Relaxed structures: YCuS2

In YCuS2, one S atom in 16 (4-fold site) was replaced by As or Se. All runs used one cell of 32 atoms, in which the atoms and the lattice relaxed.

YCuS2 (Pnma), relaxed in r2SCAN (VASP):
{"group": "Pnma", "cell": {"a": 13.431, "b": 3.946, "c": 6.249}, "sites": [["Cu", "4c", 0.0437, 0.75, 0.6221], ["S", "4c", 0.0391, 0.75, 0.2463], ["S", "4c", 0.2024, 0.75, 0.7567], ["Y", "4c", 0.1344, 0.25, 0.0021]]}

As substituting for S (4-fold site) in YCuS2 (Pnma), 1 in 16, spin-polarized, relaxed in r2SCAN (VASP):
32
Lattice="0.0374 3.9411 6.243 0.0374 -3.9411 6.243 13.5772 0 0.0802" pbc="T T T"
S 7.369 -0.994 1.655
Cu 12.976 0.985 2.443
Y 5.023 -0.999 3.209
Y 8.655 0.985 3.176
Cu 0.608 -0.976 3.851
S 2.74 -0.971 4.684
S 9.573 -0.983 4.713
S 6.322 0.985 4.73
S 2.74 2.942 4.684
S 6.309 -2.956 4.768
S 13.102 0.985 4.79
Cu 7.443 -0.979 5.549
Cu 7.443 2.949 5.549
Y 1.751 -2.956 6.168
Y 11.786 -0.981 6.287
Y 1.905 0.985 6.291
Y 11.786 2.952 6.287
Cu 6.256 -2.956 7.127
Cu 6.271 0.985 7.078
As 4.006 -2.956 7.809
S 10.885 -2.956 7.834
S 0.534 -0.979 7.752
S 10.856 0.985 7.815
S 0.534 2.95 7.752
S 7.407 -0.977 7.898
S 4.128 0.985 7.876
Cu 12.997 0.985 8.631
Y 8.691 0.985 9.427
Y 5.061 -0.971 9.452
Cu 0.645 -0.995 10.094
S 9.611 -0.987 10.956
S 13.057 0.985 10.968

As substituting for S (4-fold site) in YCuS2 (Pnma), 1 in 16, spin-polarized, relaxed in PBEsol (VASP):
32
Lattice="0.0391 3.8869 6.1701 0.0391 -3.8869 6.1701 13.4284 0 0.084" pbc="T T T"
S 7.319 -0.978 1.62
Cu 12.864 0.972 2.376
Y 5 -0.988 3.152
Y 8.541 0.972 3.171
Cu 0.575 -0.973 3.845
S 2.721 -0.959 4.598
S 6.203 -2.915 4.739
S 9.476 -0.972 4.687
S 6.226 0.972 4.698
S 12.938 0.972 4.721
S 9.476 2.915 4.687
Cu 7.335 -0.971 5.45
Cu 7.335 2.915 5.45
Y 1.708 -2.915 6.059
Y 11.679 -0.969 6.244
Y 1.869 0.972 6.185
Y 11.679 2.912 6.244
Cu 6.238 0.972 7.044
Cu 6.217 -2.915 7.097
As 3.94 -2.915 7.708
S 0.564 -0.969 7.677
S 10.729 0.972 7.749
S 0.564 2.913 7.677
S 10.763 -2.915 7.772
S 7.358 -0.966 7.79
S 4.081 0.972 7.761
Cu 12.881 0.972 8.485
Y 5.039 -0.955 9.322
Y 8.571 0.972 9.349
Cu 0.614 -0.971 10.015
S 2.76 -0.985 10.769
S 12.885 0.972 10.818

Se substituting for S (4-fold site) in YCuS2 (Pnma), 1 in 16, relaxed in r2SCAN (VASP):
32
Lattice="0.0193 3.9513 6.2542 0.0193 -3.9513 6.2542 13.5074 0 0.0416" pbc="T T T"
S 7.303 -0.996 1.632
Se 3.983 0.988 1.593
Cu 12.902 0.988 2.408
Y 8.586 0.988 3.147
Y 4.975 -1.015 3.206
Cu 0.59 -0.971 3.864
S 6.279 -2.964 4.71
S 2.72 -0.983 4.717
S 9.508 -0.984 4.681
S 6.255 0.988 4.708
S 2.72 2.959 4.717
S 13.004 0.988 4.757
Cu 7.386 -0.967 5.539
Cu 7.386 2.943 5.539
Y 1.747 -2.964 6.2
Y 11.703 -0.985 6.267
Y 1.851 0.988 6.284
Y 11.703 2.961 6.267
Cu 6.287 -2.964 7.055
Cu 6.192 0.988 7.059
S 10.796 -2.964 7.806
S 0.525 -0.986 7.775
S 10.788 0.988 7.796
S 0.525 2.962 7.775
S 7.322 -0.98 7.887
S 4.057 0.988 7.895
Cu 12.921 0.988 8.629
Y 8.615 0.988 9.404
Y 4.995 -0.961 9.46
Cu 0.609 -1.005 10.118
S 9.528 -0.992 10.935
S 12.975 0.988 10.97

Se substituting for S (4-fold site) in YCuS2 (Pnma), 1 in 16, relaxed in PBEsol (VASP):
32
Lattice="0.0212 3.9003 6.179 0.0212 -3.9003 6.179 13.3585 0 0.0456" pbc="T T T"
S 7.254 -0.984 1.597
Se 3.921 0.975 1.56
Cu 12.796 0.975 2.34
Y 4.947 -1.002 3.141
Y 8.473 0.975 3.142
Cu 0.559 -0.971 3.859
S 2.7 -0.972 4.634
S 6.179 -2.925 4.68
S 9.412 -0.972 4.653
S 6.16 0.975 4.674
S 12.837 0.975 4.685
Cu 7.274 -0.965 5.432
Cu 7.274 2.915 5.432
Y 1.707 -2.925 6.093
Y 11.598 -0.973 6.224
Y 1.813 0.975 6.177
Y 11.598 2.923 6.224
Cu 6.232 -2.925 7.02
Cu 6.151 0.975 7.02
S 10.677 -2.925 7.743
S 0.554 -0.975 7.698
S 10.666 0.975 7.73
S 0.554 2.925 7.698
S 7.275 -0.966 7.776
S 4.007 0.975 7.781
Cu 12.814 0.975 8.479
Y 4.968 -0.948 9.32
Y 8.503 0.975 9.324
Cu 0.58 -0.979 10.038
S 2.721 -0.978 10.813
S 9.433 -0.978 10.832
S 12.802 0.975 10.818
